Relaxed structures: Co2FeAl

In Co2FeAl, one Al atom in 8 was replaced by Ti or W. All runs used one cell of 32 atoms, in which the atoms and the lattice relaxed.

Ti substituting for Al in Co2FeAl (Fm-3m), 1 in 8, spin-polarized, relaxed in r2SCAN (our DFT code) (doubtful):
{"group": "Fm-3m", "cell": {"a": 11.364}, "sites": [["Al", "4a", 0, 0, 0], ["Al", "24d", 0, 0.25, 0.25], ["Co", "32f", 0.1249, 0.1249, 0.3751], ["Co", "32f", 0.1252, 0.1252, 0.1252], ["Fe", "8c", 0.25, 0.25, 0.25], ["Fe", "24e", 0, 0, 0.2475], ["Ti", "4b", 0, 0, 0.5]]}

Ti substituting for Al in Co2FeAl (Fm-3m), 1 in 8, spin-polarized, relaxed in PBEsol (VASP):
{"group": "Fm-3m", "cell": {"a": 11.277}, "sites": [["Al", "4a", 0, 0, 0], ["Al", "24d", 0, 0.25, 0.25], ["Co", "32f", 0.1249, 0.1249, 0.3751], ["Co", "32f", 0.1252, 0.1252, 0.1252], ["Fe", "8c", 0.25, 0.25, 0.25], ["Fe", "24e", 0, 0, 0.248], ["Ti", "4b", 0, 0, 0.5]]}

Ti substituting for Al in Co2FeAl (Fm-3m), 1 in 8, spin-polarized, relaxed in LDA (our DFT code):
{"group": "Fm-3m", "cell": {"a": 11.149}, "sites": [["Al", "4a", 0, 0, 0], ["Al", "24d", 0, 0.25, 0.25], ["Co", "32f", 0.1251, 0.1251, 0.3749], ["Co", "32f", 0.1252, 0.1252, 0.1252], ["Fe", "8c", 0.25, 0.25, 0.25], ["Fe", "24e", 0, 0, 0.2482], ["Ti", "4b", 0, 0, 0.5]]}

Ti substituting for Al in Co2FeAl (Fm-3m), 1 in 8, spin-polarized, relaxed in r2SCAN+rVV10 (our DFT code) (doubtful):
{"group": "Fm-3m", "cell": {"a": 11.333}, "sites": [["Al", "4a", 0, 0, 0], ["Al", "24d", 0, 0.25, 0.25], ["Co", "32f", 0.1249, 0.1249, 0.3751], ["Co", "32f", 0.1252, 0.1252, 0.1252], ["Fe", "8c", 0.25, 0.25, 0.25], ["Fe", "24e", 0, 0, 0.2475], ["Ti", "4b", 0, 0, 0.5]]}

W substituting for Al in Co2FeAl (Fm-3m), 1 in 8, spin-polarized, relaxed in r2SCAN (our DFT code):
{"group": "Fm-3m", "cell": {"a": 11.391}, "sites": [["Al", "4a", 0, 0, 0], ["Al", "24d", 0, 0.25, 0.25], ["Co", "32f", 0.1246, 0.1246, 0.3754], ["Co", "32f", 0.1254, 0.1254, 0.1254], ["Fe", "8c", 0.25, 0.25, 0.25], ["Fe", "24e", 0, 0, 0.2463], ["W", "4b", 0, 0, 0.5]]}

W substituting for Al in Co2FeAl (Fm-3m), 1 in 8, spin-polarized, relaxed in PBEsol (VASP):
{"group": "Fm-3m", "cell": {"a": 11.296}, "sites": [["Al", "4a", 0, 0, 0], ["Al", "24d", 0, 0.25, 0.25], ["Co", "32f", 0.1254, 0.1254, 0.1254], ["Co", "32f", 0.1254, 0.1254, 0.3746], ["Fe", "8c", 0.25, 0.25, 0.25], ["Fe", "24e", 0, 0, 0.2477], ["W", "4b", 0, 0, 0.5]]}

W substituting for Al in Co2FeAl (Fm-3m), 1 in 8, spin-polarized, relaxed in LDA (our DFT code):
{"group": "Fm-3m", "cell": {"a": 11.168}, "sites": [["Al", "4a", 0, 0, 0], ["Al", "24d", 0, 0.25, 0.25], ["Co", "32f", 0.1253, 0.1253, 0.1253], ["Co", "32f", 0.1261, 0.1261, 0.3739], ["Fe", "8c", 0.25, 0.25, 0.25], ["Fe", "24e", 0, 0, 0.2486], ["W", "4b", 0, 0, 0.5]]}

W substituting for Al in Co2FeAl (Fm-3m), 1 in 8, spin-polarized, relaxed in r2SCAN+rVV10 (our DFT code):
{"group": "Fm-3m", "cell": {"a": 11.362}, "sites": [["Al", "4a", 0, 0, 0], ["Al", "24d", 0, 0.25, 0.25], ["Co", "32f", 0.1247, 0.1247, 0.3753], ["Co", "32f", 0.1254, 0.1254, 0.1254], ["Fe", "8c", 0.25, 0.25, 0.25], ["Fe", "24e", 0, 0, 0.2463], ["W", "4b", 0, 0, 0.5]]}
